Relaxed structures: Ag2GaBO4

Films of Ag2GaBO4 with (100) faces were cut to different thicknesses. Each has the bulk's composition, and bare surfaces. The in-plane lattice was held at the bulk's, and all atoms relaxed.

Ag2GaBO4 (I-4), relaxed in HSE06:
{"group": "I-4", "cell": {"a": 4.895, "c": 7.547}, "sites": [["Ag", "2a", 0, 0, 0], ["Ag", "2c", 0, 0.5, 0.25], ["B", "2d", 0, 0.5, 0.75], ["Ga", "2b", 0, 0, 0.5], ["O", "8g", 0.1266, 0.2841, 0.6389]]}

Ag2GaBO4 (I-4), relaxed in r2SCAN+rVV10:
{"group": "I-4", "cell": {"a": 4.883, "c": 7.459}, "sites": [["Ag", "2a", 0, 0, 0], ["Ag", "2c", 0, 0.5, 0.25], ["B", "2d", 0, 0.5, 0.75], ["Ga", "2b", 0, 0, 0.5], ["O", "8g", 0.129, 0.2844, 0.6383]]}

The (100) surface of Ag2GaBO4 (I-4), 4.8 Å film, relaxed in HSE06:
16
Lattice="4.8931 0 0 0 7.5475 0 0 0 17.5089" pbc="T T F"
Ag 2.446 3.523 7.03
Ag 0.251 6.112 7.164
O 4.753 3.116 7.546
O 4.324 0.645 7.663
O 1.62 1.526 7.877
O 2.461 5.822 7.855
B 0.21 1.773 8.123
Ga 2.697 0.124 8.263
Ga 4.643 3.898 9.245
B 2.237 5.547 9.386
O 0.827 5.3 9.632
O 4.878 2.048 9.654
O 3.016 4.419 9.846
O 2.587 6.89 9.963
Ag 2.196 2.339 10.345
Ag 0.001 7.297 10.479

The (100) surface of Ag2GaBO4 (I-4), 4.8 Å film, relaxed in PBEsol:
16
Lattice="4.8461 0 0 0 7.5793 0 0 0 17.5089" pbc="T T F"
Ag 2.35 3.563 7.183
Ag 0.269 6.219 7.403
O 4.189 0.666 7.531
O 4.661 3.141 7.522
O 1.546 1.503 7.767
O 2.486 5.773 7.919
B 0.138 1.764 8.047
Ga 2.615 0.109 8.26
Ga 4.654 3.898 9.249
B 2.286 5.553 9.462
O 4.783 1.984 9.59
O 0.877 5.293 9.742
O 3.08 4.456 9.978
O 2.608 6.931 9.986
Ag 2.154 2.43 10.106
Ag 0.073 7.352 10.326

The (100) surface of Ag2GaBO4 (I-4), 4.8 Å film, relaxed in r2SCAN:
16
Lattice="4.8946 0 0 0 7.5075 0 0 0 17.5089" pbc="T T F"
Ag 2.41 3.55 7.093
Ag 0.195 6.009 7.255
O 4.735 3.132 7.547
O 4.295 0.651 7.612
O 1.595 1.516 7.816
O 2.465 5.774 7.871
B 0.187 1.766 8.078
Ga 2.677 0.125 8.235
Ga 4.664 3.879 9.274
B 2.26 5.52 9.43
O 4.877 2.021 9.638
O 0.852 5.27 9.693
O 3.047 4.405 9.897
O 2.607 6.886 9.962
Ag 2.252 2.255 10.254
Ag 0.037 7.303 10.415

The (100) surface of Ag2GaBO4 (I-4), 4.8 Å film, relaxed in r2SCAN+rVV10:
16
Lattice="4.8825 0 0 0 7.4593 0 0 0 17.5089" pbc="T T F"
Ag 2.401 3.537 7.099
Ag 0.188 5.947 7.266
O 4.719 3.128 7.545
O 4.285 0.644 7.589
O 1.591 1.511 7.798
O 2.462 5.728 7.885
B 0.185 1.757 8.063
Ga 2.673 0.126 8.228
Ga 4.651 3.855 9.281
B 2.256 5.486 9.446
O 4.861 1.999 9.624
O 0.85 5.241 9.711
O 3.039 4.374 9.92
O 2.605 6.857 9.964
Ag 2.253 2.218 10.243
Ag 0.04 7.267 10.41

The (100) surface of Ag2GaBO4 (I-4), 7.3 Å film, relaxed in HSE06:
24
Lattice="4.8931 0 0 0 7.5475 0 0 0 19.9319" pbc="T T F"
Ag 2.63 3.088 6.224
O 4.729 3.146 6.675
O 1.351 1.299 6.836
Ag 0.735 4.994 7.443
B 0.244 2.032 7.491
Ga 2.46 0.417 7.917
O 4.14 0.965 7.875
O 0.76 2.603 8.793
O 1.859 6.511 8.821
O 3.512 4.873 9.367
Ag 0 0.051 9.966
Ag 2.447 2.328 9.966
Ga 0 3.852 9.966
B 2.447 5.618 9.966
O 1.381 4.873 10.565
O 4.133 2.603 11.139
O 3.034 6.511 11.111
Ga 2.433 0.417 12.015
O 0.753 0.965 12.057
B 4.649 2.032 12.441
Ag 4.158 4.994 12.489
O 3.542 1.299 13.096
O 0.164 3.146 13.257
Ag 2.263 3.088 13.708

The (100) surface of Ag2GaBO4 (I-4), 7.3 Å film, relaxed in PBEsol:
24
Lattice="4.8461 0 0 0 7.5793 0 0 0 19.9319" pbc="T T F"
Ag 2.609 3.256 6.542
O 4.721 3.179 6.733
O 1.416 1.345 6.847
B 0.286 2.016 7.507
Ag 0.722 5.004 7.534
O 4.18 0.891 7.833
Ga 2.464 0.424 7.982
O 0.761 2.571 8.84
O 1.795 6.514 8.837
O 3.461 4.871 9.314
Ag 0 0.106 9.966
Ag 2.423 2.249 9.966
Ga 0 3.88 9.966
B 2.423 5.628 9.966
O 1.385 4.871 10.618
O 4.085 2.571 11.092
O 3.051 6.514 11.095
Ga 2.382 0.424 11.95
O 0.666 0.891 12.099
B 4.56 2.016 12.425
Ag 4.124 5.004 12.398
O 3.43 1.345 13.085
O 0.125 3.179 13.199
Ag 2.237 3.256 13.39

The (100) surface of Ag2GaBO4 (I-4), 7.3 Å film, relaxed in r2SCAN:
24
Lattice="4.8946 0 0 0 7.5075 0 0 0 19.9319" pbc="T T F"
Ag 2.613 3.245 6.482
O 4.751 3.139 6.706
O 1.401 1.309 6.833
B 0.27 1.992 7.483
Ag 0.687 4.998 7.503
O 4.189 0.892 7.817
Ga 2.488 0.41 7.926
O 0.756 2.541 8.82
O 1.846 6.467 8.83
O 3.506 4.82 9.348
Ag 0 0.062 9.966
Ag 2.447 2.246 9.966
Ga 0 3.814 9.966
B 2.447 5.571 9.966
O 1.388 4.82 10.584
O 4.138 2.541 11.112
O 3.049 6.467 11.102
Ga 2.407 0.41 12.006
O 0.706 0.892 12.115
B 4.624 1.992 12.449
Ag 4.207 4.998 12.429
O 3.493 1.309 13.099
O 0.144 3.139 13.226
Ag 2.282 3.245 13.45

The (100) surface of Ag2GaBO4 (I-4), 7.3 Å film, relaxed in r2SCAN+rVV10:
24
Lattice="4.8825 0 0 0 7.4593 0 0 0 19.9319" pbc="T T F"
Ag 2.591 3.306 6.625
O 4.733 3.122 6.726
O 1.417 1.309 6.826
B 0.276 1.964 7.478
Ag 0.61 5.004 7.53
O 4.2 0.844 7.797
Ga 2.491 0.397 7.916
O 0.753 2.497 8.828
O 1.833 6.424 8.841
O 3.494 4.775 9.337
Ag 0 0.066 9.966
Ag 2.441 2.206 9.966
Ga 0 3.773 9.966
B 2.441 5.533 9.966
O 1.389 4.775 10.595
O 4.13 2.497 11.104
O 3.049 6.424 11.091
Ga 2.391 0.397 12.016
O 0.683 0.844 12.135
Ag 4.273 5.004 12.402
B 4.606 1.964 12.454
O 3.466 1.309 13.105
O 0.15 3.122 13.206
Ag 2.291 3.306 13.307

The (100) surface of Ag2GaBO4 (I-4), 9.7 Å film, relaxed in HSE06:
32
Lattice="4.8931 0 0 0 7.5475 0 0 0 22.3549" pbc="T T F"
Ag 2.417 3.059 6.312
O 4.515 3.132 6.765
O 1.084 1.261 6.904
Ag 0.552 4.923 7.44
B 0.04 2.055 7.614
Ga 2.258 0.337 7.869
O 3.87 1.053 8.054
O 1.805 6.302 8.59
O 0.612 2.565 8.905
O 3.377 4.655 9.45
Ag 2.604 2.18 9.946
B 2.423 5.634 9.879
Ag 0.108 0.099 9.96
Ga 4.874 3.834 10.094
O 1.284 5.03 10.605
O 3 6.713 10.7
O 4.34 2.939 11.655
O 1.162 1.256 11.75
Ga 2.466 0.06 12.261
Ag 2.339 3.873 12.395
Ag 4.735 5.953 12.409
B 0.024 1.86 12.476
O 3.963 0.881 12.905
O 1.835 6.339 13.449
O 0.642 2.528 13.765
O 3.47 4.827 14.301
Ga 0.189 4.111 14.486
B 2.407 5.829 14.74
Ag 1.895 1.149 14.915
O 1.363 5.035 15.45
O 2.824 6.905 15.59
Ag 0.03 6.833 16.043

The (100) surface of Ag2GaBO4 (I-4), 9.7 Å film, relaxed in PBEsol:
32
Lattice="4.8461 0 0 0 7.5793 0 0 0 22.3549" pbc="T T F"
Ag 2.377 3.21 6.612
O 4.48 3.169 6.846
O 1.104 1.301 6.904
Ag 0.509 4.947 7.545
B 0.069 2.054 7.653
Ga 2.222 0.374 7.946
O 3.887 1.012 8.087
O 1.757 6.329 8.619
O 0.659 2.538 8.958
O 3.346 4.667 9.402
B 2.406 5.648 9.873
Ag 0.13 0.111 9.988
Ag 2.621 2.106 9.99
Ga 4.825 3.835 10.094
O 1.284 5.036 10.63
O 3.014 6.718 10.702
O 1.139 1.246 11.725
O 4.255 2.928 11.653
Ga 2.444 0.045 12.261
Ag 2.293 3.901 12.367
Ag 4.648 5.896 12.365
B 0.017 1.859 12.482
O 3.923 0.877 12.953
O 1.764 6.328 13.397
O 0.666 2.539 13.736
O 3.382 4.802 14.268
Ga 0.201 4.163 14.409
B 2.354 5.843 14.702
Ag 1.914 1.157 14.81
O 1.319 5.091 15.451
O 2.789 6.958 15.509
Ag 0.046 7 15.743

The (100) surface of Ag2GaBO4 (I-4), 9.7 Å film, relaxed in r2SCAN:
32
Lattice="4.8946 0 0 0 7.5075 0 0 0 22.3549" pbc="T T F"
Ag 2.382 3.216 6.557
O 4.513 3.132 6.804
O 1.098 1.272 6.88
Ag 0.473 4.94 7.51
B 0.049 2.026 7.613
Ga 2.259 0.347 7.854
O 3.898 1.003 8.032
O 1.797 6.279 8.599
O 0.626 2.505 8.929
O 3.381 4.615 9.422
B 2.426 5.593 9.872
Ag 0.113 0.085 9.969
Ag 2.626 2.103 9.963
Ga 4.876 3.791 10.086
O 1.288 4.985 10.599
O 3.014 6.66 10.706
O 4.328 2.906 11.649
O 1.16 1.231 11.756
Ga 2.466 0.037 12.269
Ag 2.335 3.839 12.386
Ag 4.716 5.856 12.392
B 0.021 1.839 12.483
O 3.961 0.862 12.933
O 1.822 6.258 13.426
O 0.65 2.526 13.756
O 3.444 4.757 14.323
Ga 0.188 4.101 14.501
B 2.399 5.78 14.742
Ag 1.974 1.186 14.845
O 1.35 5.026 15.474
O 2.829 6.886 15.551
Ag 0.066 6.97 15.798

The (100) surface of Ag2GaBO4 (I-4), 9.7 Å film, relaxed in r2SCAN+rVV10:
32
Lattice="4.8825 0 0 0 7.4593 0 0 0 22.3549" pbc="T T F"
Ag 2.367 3.305 6.743
O 4.499 3.114 6.832
O 1.122 1.279 6.869
B 0.065 1.999 7.613
Ag 0.384 4.959 7.55
Ga 2.272 0.343 7.836
O 3.924 0.953 8.022
O 1.791 6.245 8.607
O 0.642 2.463 8.941
O 3.368 4.569 9.41
B 2.416 5.552 9.866
Ag 0.119 0.075 9.982
Ag 2.638 2.053 9.965
Ga 4.866 3.749 10.085
O 1.28 4.949 10.596
O 3.015 6.606 10.708
O 4.309 2.877 11.647
O 1.161 1.22 11.759
Ga 2.458 0.019 12.27
Ag 2.322 3.805 12.373
Ag 4.686 5.783 12.389
B 0.025 1.822 12.489
O 3.956 0.839 12.945
O 1.799 6.193 13.414
O 0.651 2.515 13.748
O 3.4 4.683 14.333
Ga 0.169 4.072 14.519
B 2.377 5.729 14.742
Ag 2.057 1.23 14.805
O 1.319 5.008 15.486
O 2.825 6.844 15.523
Ag 0.074 7.034 15.612

The (100) surface of Ag2GaBO4 (I-4), 12.1 Å film, relaxed in HSE06:
40
Lattice="4.8931 0 0 0 7.5475 0 0 0 24.7779" pbc="T T F"
Ag 2.557 3.065 6.251
O 4.654 3.152 6.71
O 1.229 1.271 6.83
Ag 0.699 4.954 7.422
B 0.175 2.051 7.534
Ga 2.374 0.377 7.857
O 4.019 1.027 7.95
O 1.855 6.399 8.678
O 0.751 2.578 8.819
O 3.436 4.736 9.4
Ag 0.036 0.031 9.901
B 2.462 5.639 9.921
Ag 2.524 2.064 10.043
Ga 4.885 3.807 9.974
O 1.313 4.962 10.586
O 3.018 6.619 10.884
O 4.255 2.738 11.37
O 1.039 1.026 11.767
Ga 2.447 0.008 12.389
B 0 1.871 12.389
Ag 2.447 3.894 12.389
Ag 0 5.772 12.389
O 3.854 1.026 13.011
O 0.638 2.738 13.408
O 1.875 6.619 13.894
O 3.58 4.962 14.192
Ag 2.369 2.064 14.735
Ga 0.008 3.807 14.804
Ag 4.857 0.031 14.877
B 2.431 5.639 14.857
O 1.457 4.736 15.378
O 4.143 2.578 15.959
O 3.038 6.399 16.1
O 0.874 1.027 16.828
Ga 2.52 0.377 16.921
B 4.718 2.051 17.244
Ag 4.194 4.954 17.356
O 3.665 1.271 17.948
O 0.239 3.152 18.068
Ag 2.336 3.065 18.527

The (100) surface of Ag2GaBO4 (I-4), 12.1 Å film, relaxed in PBEsol:
40
Lattice="4.8461 0 0 0 7.5793 0 0 0 24.7779" pbc="T T F"
Ag 2.648 3.314 6.653
O 4.757 3.204 6.817
O 1.458 1.393 6.875
B 0.325 2.027 7.559
Ag 0.724 5.002 7.562
O 4.211 0.876 7.782
Ga 2.493 0.415 7.959
O 1.841 6.458 8.734
O 0.773 2.477 8.944
O 3.394 4.731 9.36
Ag 4.805 0.101 9.885
B 2.451 5.659 9.927
Ga 4.843 3.814 9.979
Ag 2.534 2.029 10.089
O 1.309 4.978 10.618
O 3.056 6.597 10.908
O 4.188 2.73 11.387
O 1.024 0.997 11.745
B 0 1.842 12.389
Ag 2.423 3.907 12.389
Ag 0 5.741 12.389
Ga 2.423 7.545 12.389
O 3.822 0.997 13.033
O 0.658 2.73 13.391
O 1.79 6.597 13.87
O 3.537 4.978 14.16
Ag 2.312 2.029 14.689
Ga 0.003 3.814 14.799
Ag 0.041 0.101 14.893
B 2.395 5.659 14.851
O 1.452 4.731 15.418
O 4.073 2.477 15.834
O 3.005 6.458 16.044
Ga 2.353 0.415 16.819
O 0.635 0.876 16.996
B 4.521 2.027 17.219
Ag 4.122 5.002 17.216
O 3.388 1.393 17.903
O 0.089 3.204 17.961
Ag 2.198 3.314 18.125

The (100) surface of Ag2GaBO4 (I-4), 12.1 Å film, relaxed in r2SCAN:
40
Lattice="4.8946 0 0 0 7.5075 0 0 0 24.7779" pbc="T T F"
Ag 2.561 3.252 6.518
O 1.31 1.312 6.814
O 4.695 3.162 6.754
B 0.223 2.018 7.523
Ag 0.645 4.982 7.496
Ga 2.419 0.391 7.854
O 4.102 0.941 7.861
O 1.858 6.389 8.695
O 0.758 2.499 8.86
O 3.43 4.686 9.369
Ag 0.01 0.039 9.894
B 2.465 5.597 9.914
Ag 2.545 2.01 10.048
Ga 4.888 3.77 9.964
O 1.313 4.921 10.579
O 3.04 6.551 10.894
O 4.252 2.716 11.372
O 1.04 0.999 11.766
B 0 1.843 12.389
Ag 2.447 3.863 12.389
Ag 0 5.714 12.389
Ga 2.447 7.489 12.389
O 3.855 0.999 13.012
O 0.643 2.716 13.406
O 1.855 6.551 13.884
O 3.582 4.921 14.199
Ag 2.349 2.01 14.73
Ga 0.007 3.77 14.814
Ag 4.885 0.039 14.884
B 2.43 5.597 14.864
O 1.465 4.686 15.409
O 4.136 2.499 15.918
O 3.037 6.389 16.083
Ga 2.476 0.391 16.924
O 0.792 0.941 16.917
B 4.672 2.018 17.255
Ag 4.249 4.982 17.282
O 3.585 1.312 17.964
O 0.2 3.162 18.024
Ag 2.334 3.252 18.26
